Relaxed structures: BiGaTeO6

In BiGaTeO6, one Ga atom in 6 was replaced by Al, Zn or Ge. All runs used one cell of 54 atoms, in which the atoms and the lattice relaxed.

BiGaTeO6 (P312), relaxed in r2SCAN:
{"group": "P312", "cell": {"a": 5.163, "c": 5.009}, "sites": [["Bi", "1a", 0, 0, 0], ["Ga", "1f", "2/3", "1/3", 0.5], ["O", "6l", 0.0073, 0.3741, 0.7146], ["Te", "1d", "1/3", "2/3", 0.5]]}

BiGaTeO6 (P312), relaxed in r2SCAN+D3(BJ):
{"group": "P312", "cell": {"a": 5.153, "c": 4.984}, "sites": [["Bi", "1a", 0, 0, 0], ["Ga", "1f", "2/3", "1/3", 0.5], ["O", "6l", 0.0072, 0.3742, 0.7155], ["Te", "1d", "1/3", "2/3", 0.5]]}

Al substituting for Ga in BiGaTeO6 (P312), 1 in 6, relaxed in r2SCAN:
{"group": "R32", "cell": {"a": 8.918, "c": 30.066}, "sites": [["Al", "3a", 0, 0, 0], ["Bi", "18f", 0.0004, 0.6659, 0.7498], ["Ga", "3b", 0, 0, 0.5], ["Ga", "6c", 0, 0, 0.1667], ["Ga", "6c", 0, 0, 0.3334], ["O", "18f", 0.0827, 0.2133, 0.3693], ["O", "18f", 0.0848, 0.2064, 0.0349], ["O", "18f", 0.0862, 0.2135, 0.5358], ["O", "18f", 0.0868, 0.2138, 0.8693], ["O", "18f", 0.0869, 0.2135, 0.2024], ["O", "18f", 0.0884, 0.2147, 0.7023], ["Te", "9d", 0, 0.3299, 0], ["Te", "9e", 0, 0.3334, 0.5]]}

Al substituting for Ga in BiGaTeO6 (P312), 1 in 6, relaxed in PBEsol:
{"group": "R32", "cell": {"a": 8.94, "c": 29.966}, "sites": [["Al", "3b", 0, 0, 0.5], ["Bi", "18f", 0.0004, 0.6658, 0.2498], ["Ga", "3a", 0, 0, 0], ["Ga", "6c", 0, 0, 0.1666], ["Ga", "6c", 0, 0, 0.3333], ["O", "18f", 0.0829, 0.2128, 0.8697], ["O", "18f", 0.0849, 0.2059, 0.5353], ["O", "18f", 0.0863, 0.213, 0.0362], ["O", "18f", 0.0868, 0.2132, 0.3697], ["O", "18f", 0.087, 0.213, 0.7028], ["O", "18f", 0.0884, 0.2141, 0.2027], ["Te", "9d", 0, 0.3334, 0], ["Te", "9e", 0, 0.3301, 0.5]]}

Al substituting for Ga in BiGaTeO6 (P312), 1 in 6, relaxed in r2SCAN+D3(BJ):
{"group": "R32", "cell": {"a": 8.9, "c": 29.918}, "sites": [["Al", "3a", 0, 0, 0], ["Bi", "18f", 0.0003, 0.6658, 0.7498], ["Ga", "3b", 0, 0, 0.5], ["Ga", "6c", 0, 0, 0.1666], ["Ga", "6c", 0, 0, 0.3334], ["O", "18f", 0.0825, 0.2131, 0.3694], ["O", "18f", 0.0847, 0.2062, 0.0351], ["O", "18f", 0.086, 0.2133, 0.536], ["O", "18f", 0.0867, 0.2136, 0.8694], ["O", "18f", 0.0868, 0.2134, 0.2025], ["O", "18f", 0.0883, 0.2145, 0.7025], ["Te", "9d", 0, 0.3299, 0], ["Te", "9e", 0, 0.3334, 0.5]]}

Zn substituting for Ga in BiGaTeO6 (P312), 1 in 6, relaxed in r2SCAN:
{"group": "R32", "cell": {"a": 8.968, "c": 29.804}, "sites": [["Bi", "18f", 0.0013, 0.6641, 0.7491], ["Ga", "3b", 0, 0, 0.5], ["Ga", "6c", 0, 0, 0.1671], ["Ga", "6c", 0, 0, 0.3328], ["O", "18f", 0.0848, 0.2127, 0.703], ["O", "18f", 0.086, 0.2128, 0.8692], ["O", "18f", 0.0863, 0.2133, 0.536], ["O", "18f", 0.0867, 0.2143, 0.2026], ["O", "18f", 0.0902, 0.2234, 0.0368], ["O", "18f", 0.0917, 0.214, 0.3686], ["Te", "9d", 0, 0.3349, 0], ["Te", "9e", 0, 0.3335, 0.5], ["Zn", "3a", 0, 0, 0]]}

Zn substituting for Ga in BiGaTeO6 (P312), 1 in 6, relaxed in PBEsol:
{"group": "R32", "cell": {"a": 8.987, "c": 29.725}, "sites": [["Bi", "18f", 0.0012, 0.6644, 0.2492], ["Ga", "3a", 0, 0, 0], ["Ga", "6c", 0, 0, 0.1672], ["Ga", "6c", 0, 0, 0.3329], ["O", "18f", 0.0851, 0.2122, 0.2033], ["O", "18f", 0.0862, 0.2124, 0.3695], ["O", "18f", 0.0864, 0.2128, 0.0363], ["O", "18f", 0.0869, 0.2138, 0.703], ["O", "18f", 0.0898, 0.2219, 0.5371], ["O", "18f", 0.0912, 0.2134, 0.869], ["Te", "9d", 0, 0.3334, 0], ["Te", "9e", 0, 0.3345, 0.5], ["Zn", "3b", 0, 0, 0.5]]}

Zn substituting for Ga in BiGaTeO6 (P312), 1 in 6, relaxed in r2SCAN+D3(BJ):
{"group": "R32", "cell": {"a": 8.949, "c": 29.655}, "sites": [["Bi", "18f", 0.0014, 0.6644, 0.7491], ["Ga", "3b", 0, 0, 0.5], ["Ga", "6c", 0, 0, 0.1672], ["Ga", "6c", 0, 0, 0.3328], ["O", "18f", 0.0846, 0.2125, 0.7031], ["O", "18f", 0.0859, 0.2127, 0.8693], ["O", "18f", 0.0863, 0.2132, 0.5361], ["O", "18f", 0.0866, 0.2142, 0.2028], ["O", "18f", 0.09, 0.2232, 0.037], ["O", "18f", 0.0916, 0.2139, 0.3688], ["Te", "9d", 0, 0.3348, 0], ["Te", "9e", 0, 0.3335, 0.5], ["Zn", "3a", 0, 0, 0]]}

Ge substituting for Ga in BiGaTeO6 (P312), 1 in 6, relaxed in r2SCAN:
{"group": "R32", "cell": {"a": 8.953, "c": 30.201}, "sites": [["Bi", "18f", 0.0024, 0.664, 0.9157], ["Ga", "3b", 0, 0, 0.5], ["Ga", "6c", 0, 0, 0.1662], ["Ga", "6c", 0, 0, 0.3341], ["Ge", "3a", 0, 0, 0], ["O", "18f", 0.0825, 0.2129, 0.37], ["O", "18f", 0.0838, 0.2033, 0.035], ["O", "18f", 0.0872, 0.2127, 0.2026], ["O", "18f", 0.0874, 0.2139, 0.8689], ["O", "18f", 0.0877, 0.2135, 0.5356], ["O", "18f", 0.0894, 0.2138, 0.7018], ["Te", "9d", 0, 0.3325, 0], ["Te", "9e", 0, 0.3328, 0.5]]}

Ge substituting for Ga in BiGaTeO6 (P312), 1 in 6, relaxed in PBEsol:
{"group": "R32", "cell": {"a": 8.974, "c": 30.09}, "sites": [["Bi", "18f", 0.0023, 0.6643, 0.4156], ["Ga", "3a", 0, 0, 0], ["Ga", "6c", 0, 0, 0.1659], ["Ga", "6c", 0, 0, 0.3338], ["Ge", "3b", 0, 0, 0.5], ["O", "18f", 0.0829, 0.2124, 0.8704], ["O", "18f", 0.084, 0.2033, 0.5354], ["O", "18f", 0.0872, 0.212, 0.703], ["O", "18f", 0.0876, 0.2134, 0.3694], ["O", "18f", 0.088, 0.2131, 0.0361], ["O", "18f", 0.0894, 0.2134, 0.2022], ["Te", "9d", 0, 0.3329, 0], ["Te", "9e", 0, 0.3328, 0.5]]}

Ge substituting for Ga in BiGaTeO6 (P312), 1 in 6, relaxed in r2SCAN+D3(BJ):
{"group": "R32", "cell": {"a": 8.935, "c": 30.046}, "sites": [["Bi", "18f", 0.0022, 0.6641, 0.9157], ["Ga", "3b", 0, 0, 0.5], ["Ga", "6c", 0, 0, 0.1662], ["Ga", "6c", 0, 0, 0.3341], ["Ge", "3a", 0, 0, 0], ["O", "18f", 0.0824, 0.2127, 0.3702], ["O", "18f", 0.0837, 0.2032, 0.0352], ["O", "18f", 0.087, 0.2125, 0.2027], ["O", "18f", 0.0872, 0.2138, 0.8691], ["O", "18f", 0.0875, 0.2134, 0.5358], ["O", "18f", 0.0894, 0.2137, 0.702], ["Te", "9d", 0, 0.3326, 0], ["Te", "9e", 0, 0.3329, 0.5]]}
